Relaxed structures: CuMoO4

In CuMoO4, one Cu atom in 6 (site 2 of 3) was replaced by Cr, Ag or In. All runs used one cell of 36 atoms, in which the atoms and the lattice relaxed.

CuMoO4 (P-1), spin-polarized, relaxed in r2SCAN:
{"group": "P-1", "cell": {"a": 6.286, "b": 8.006, "c": 9.72, "alpha": 103.79, "beta": 103.32, "gamma": 94.75}, "sites": [["Cu", "2i", 0.0741, 0.4709, 0.1687], ["Cu", "2i", 0.2143, 0.2353, 0.9363], ["Cu", "2i", 0.4035, 0.8025, 0.4957], ["Mo", "2i", 0.0837, 0.1209, 0.3887], ["Mo", "2i", 0.2875, 0.8753, 0.1497], ["Mo", "2i", 0.4317, 0.4595, 0.725], ["O", "2i", 0.0023, 0.0755, 0.7726], ["O", "2i", 0.0441, 0.2832, 0.3046], ["O", "2i", 0.063, 0.7022, 0.0209], ["O", "2i", 0.1391, 0.892, 0.5269], ["O", "2i", 0.1961, 0.4546, 0.7951], ["O", "2i", 0.2924, 0.0223, 0.0492], ["O", "2i", 0.2937, 0.662, 0.298], ["O", "2i", 0.317, 0.2435, 0.5575], ["O", "2i", 0.3499, 0.4094, 0.1157], ["O", "2i", 0.3761, 0.0326, 0.344], ["O", "2i", 0.3936, 0.5999, 0.617], ["O", "2i", 0.4694, 0.2218, 0.8599]]}

CuMoO4 (P-1), spin-polarized, relaxed in PBEsol (doubtful):
{"group": "P-1", "cell": {"a": 6.257, "b": 7.976, "c": 9.709, "alpha": 103.54, "beta": 103.27, "gamma": 94.79}, "sites": [["Cu", "2i", 0.0698, 0.472, 0.1661], ["Cu", "2i", 0.2224, 0.2314, 0.9376], ["Cu", "2i", 0.4028, 0.8032, 0.4947], ["Mo", "2i", 0.0852, 0.1182, 0.3904], ["Mo", "2i", 0.285, 0.8773, 0.1502], ["Mo", "2i", 0.4322, 0.4582, 0.7245], ["O", "2i", 0.0055, 0.0734, 0.7742], ["O", "2i", 0.0448, 0.2851, 0.3105], ["O", "2i", 0.0571, 0.7086, 0.0197], ["O", "2i", 0.1374, 0.8923, 0.5217], ["O", "2i", 0.1978, 0.4581, 0.7975], ["O", "2i", 0.2863, 0.6565, 0.3013], ["O", "2i", 0.3021, 0.0267, 0.0512], ["O", "2i", 0.3246, 0.2432, 0.5605], ["O", "2i", 0.3396, 0.4144, 0.1161], ["O", "2i", 0.3746, 0.0312, 0.3452], ["O", "2i", 0.3945, 0.6027, 0.6187], ["O", "2i", 0.475, 0.2278, 0.86]]}

CuMoO4 (P-1), spin-polarized, relaxed in HSE06:
{"group": "P-1", "cell": {"a": 6.275, "b": 8.164, "c": 9.86, "alpha": 105.39, "beta": 103.01, "gamma": 94.62}, "sites": [["Cu", "2i", 0.0725, 0.4731, 0.1666], ["Cu", "2i", 0.2154, 0.2385, 0.9326], ["Cu", "2i", 0.4048, 0.8058, 0.4949], ["Mo", "2i", 0.0837, 0.1223, 0.3887], ["Mo", "2i", 0.2844, 0.8757, 0.15], ["Mo", "2i", 0.4354, 0.4619, 0.7241], ["O", "2i", 0.0018, 0.0751, 0.7711], ["O", "2i", 0.0432, 0.2764, 0.3063], ["O", "2i", 0.0637, 0.7002, 0.024], ["O", "2i", 0.137, 0.8906, 0.5292], ["O", "2i", 0.2011, 0.4541, 0.7933], ["O", "2i", 0.2866, 0.0164, 0.0535], ["O", "2i", 0.2971, 0.6564, 0.3011], ["O", "2i", 0.315, 0.2453, 0.5557], ["O", "2i", 0.351, 0.4077, 0.1157], ["O", "2i", 0.3735, 0.0305, 0.3446], ["O", "2i", 0.3975, 0.5978, 0.6219], ["O", "2i", 0.4743, 0.2169, 0.8598]]}

Cr substituting for Cu (site 2 of 3) in CuMoO4 (P-1), 1 in 6, spin-polarized, relaxed in r2SCAN:
36
Lattice="6.3547 -0.006 -0.0052 -0.6554 7.8153 0.0963 -2.2342 -2.2759 9.0607" pbc="T T T"
O -0.107 5.507 0.262
O 1.581 0.274 0.378
Cu 4.344 5.827 0.681
O 1.748 2.976 1.016
O 2.495 5.899 1.292
Mo 0.873 6.604 1.408
Cu -0.238 3.312 1.577
O 4.257 3.881 1.888
O 5.228 6.761 2.153
Mo 2.611 3.641 2.495
O 0.782 4.535 2.737
O -0.579 1.614 2.826
O 1.596 -0.474 3.072
O 2.707 2.255 3.489
Mo -0.407 0.087 3.563
O 2.876 4.922 4.06
O 4.355 -0.246 4.314
Cu 2.532 0.398 4.565
Cu 0.94 5.106 4.574
O -0.867 5.738 4.845
O 0.603 0.581 5.099
Mo 3.889 5.44 5.562
O 0.615 3.238 5.746
O 1.899 6.036 6.04
O 4.048 3.93 6.344
O 2.69 1.059 6.382
Mo 0.855 1.84 6.699
O -1.729 -1.208 6.993
O -0.812 1.434 7.407
Cu 3.717 2.255 7.586
Mo 2.619 -1.018 7.684
O 0.972 -0.298 7.824
O 1.712 2.527 8.132
Cr -0.848 -0.267 8.453
O 1.79 5.388 8.707
O 3.625 0.045 8.881

Ag substituting for Cu (site 2 of 3) in CuMoO4 (P-1), 1 in 6, spin-polarized, relaxed in r2SCAN:
36
Lattice="6.3362 -0.0011 -0.0267 -0.6444 8.0468 -0.0438 -2.2647 -2.5086 9.2562" pbc="T T T"
O -0.115 5.546 0.203
O 1.781 -0.072 0.507
Cu 4.333 5.954 0.556
O 1.589 3.054 1.191
O 2.54 5.825 1.294
Mo 0.917 6.577 1.396
Cu -0.275 3.381 1.603
O 4.242 3.829 1.871
O 5.214 6.835 2.051
Mo 2.628 3.674 2.582
O -0.587 1.47 2.774
O 0.726 4.576 2.781
O 1.577 -0.647 3.195
Mo -0.418 -0.013 3.585
O 2.731 2.282 3.561
O 2.824 5.002 4.029
O 4.326 -0.302 4.317
Cu 2.519 0.324 4.629
Cu 0.886 5.231 4.559
O -0.91 5.869 4.85
O 0.602 0.598 5.098
Mo 3.828 5.54 5.559
O 0.791 3.301 5.665
O 1.843 6.154 5.959
O 2.712 1.028 6.406
O 3.991 4.05 6.353
Mo 0.846 1.908 6.655
O 4.484 -1.32 7.053
O -0.805 1.763 7.279
Cu 3.674 2.183 7.644
Mo 2.544 -1.13 7.809
O 0.987 -0.277 7.751
O 1.766 2.535 8.133
Ag -0.838 -0.498 8.689
O 1.646 5.495 8.669
O 3.424 -0.06 9.059

Ag substituting for Cu (site 2 of 3) in CuMoO4 (P-1), 1 in 6, spin-polarized, relaxed in PBEsol (doubtful):
36
Lattice="6.2492 0.0113 -0.0607 -0.6199 8.0818 -0.1252 -2.2876 -2.6211 9.3865" pbc="T T T"
O -0.15 5.552 0.164
Cu 4.221 5.917 0.496
O 1.715 -0.107 0.605
O 1.525 3.03 1.188
O 2.481 5.763 1.24
Mo 0.876 6.549 1.384
Cu -0.257 3.402 1.517
O 4.205 3.799 1.863
O 5.105 6.781 1.988
Mo 2.596 3.627 2.587
O -0.645 1.356 2.788
O 0.662 4.491 2.779
O 1.522 -0.742 3.264
O 2.705 2.208 3.529
Mo -0.447 -0.105 3.626
O 2.707 4.946 4.017
O 4.231 -0.353 4.392
Cu 0.861 5.214 4.542
Cu 2.457 0.286 4.669
O -0.907 5.873 4.793
O 0.603 0.596 5.108
Mo 3.755 5.582 5.564
O 0.688 3.28 5.704
O 1.834 6.202 5.876
O 3.946 4.09 6.341
O 2.708 1.125 6.357
Mo 0.766 1.859 6.666
O 4.411 -1.344 7.146
O -0.857 1.736 7.353
O 0.961 -0.236 7.614
Cu 3.593 2.112 7.709
Mo 2.516 -1.091 7.881
O 1.758 2.463 8.145
O 1.559 5.549 8.607
Ag -0.58 -0.862 8.905
O 3.276 -0.039 9.142

In substituting for Cu (site 2 of 3) in CuMoO4 (P-1), 1 in 6, spin-polarized, relaxed in r2SCAN:
36
Lattice="6.4098 -0.0084 -0.0183 -0.6641 7.911 0.0849 -2.2721 -2.3188 9.1603" pbc="T T T"
O -0.118 5.521 0.293
O 1.701 0.105 0.453
Cu 4.363 5.902 0.656
O 1.615 3.027 1.214
O 2.515 5.84 1.344
Mo 0.885 6.545 1.481
Cu -0.307 3.357 1.668
O 4.247 3.854 1.891
O 5.27 6.784 2.172
Mo 2.634 3.705 2.6
O -0.609 1.552 2.782
O 0.742 4.618 2.814
O 1.592 -0.538 3.132
Mo -0.419 0.059 3.584
O 2.745 2.326 3.598
O 2.881 5.015 4.065
O 4.392 -0.246 4.331
Cu 2.547 0.395 4.584
Cu 0.905 5.194 4.631
O -0.912 5.833 4.913
O 0.609 0.639 5.087
Mo 3.891 5.497 5.585
O 0.697 3.314 5.73
O 1.907 6.095 6.062
O 4.054 3.976 6.336
O 2.732 1.107 6.377
Mo 0.901 1.918 6.7
O 4.594 -1.29 7.035
O -0.766 1.605 7.412
Cu 3.763 2.272 7.628
Mo 2.627 -1.051 7.728
O 1.03 -0.219 7.732
O 1.778 2.595 8.142
In -0.803 -0.325 8.613
O 1.713 5.473 8.765
O 3.54 0.046 8.928

In substituting for Cu (site 2 of 3) in CuMoO4 (P-1), 1 in 6, spin-polarized, relaxed in PBEsol (doubtful):
36
Lattice="6.3672 -0.0135 -0.0207 -0.6659 7.8838 0.1016 -2.2587 -2.2898 9.1517" pbc="T T T"
O -0.136 5.523 0.291
O 1.732 0.097 0.483
Cu 4.281 5.905 0.612
O 1.581 3.035 1.228
O 2.496 5.783 1.37
Mo 0.862 6.494 1.508
Cu -0.316 3.316 1.695
O 4.229 3.833 1.88
O 5.202 6.782 2.174
Mo 2.62 3.716 2.605
O -0.593 1.558 2.82
O 0.706 4.628 2.813
O 1.573 -0.532 3.147
Mo -0.404 0.034 3.576
O 2.728 2.332 3.605
O 2.855 5.015 4.061
O 4.356 -0.234 4.356
Cu 2.535 0.385 4.606
Cu 0.87 5.142 4.656
O -0.901 5.885 4.905
O 0.672 0.664 5.104
Mo 3.853 5.515 5.581
O 0.633 3.344 5.735
O 1.89 6.082 6.065
O 2.754 1.166 6.342
O 4.058 3.992 6.319
Mo 0.858 1.915 6.662
O 4.555 -1.27 7.043
O -0.79 1.634 7.423
Mo 2.607 -1.054 7.722
O 1.028 -0.169 7.706
Cu 3.725 2.248 7.655
O 1.853 2.563 8.077
In -0.782 -0.329 8.638
O 1.633 5.431 8.755
O 3.512 0.009 8.949
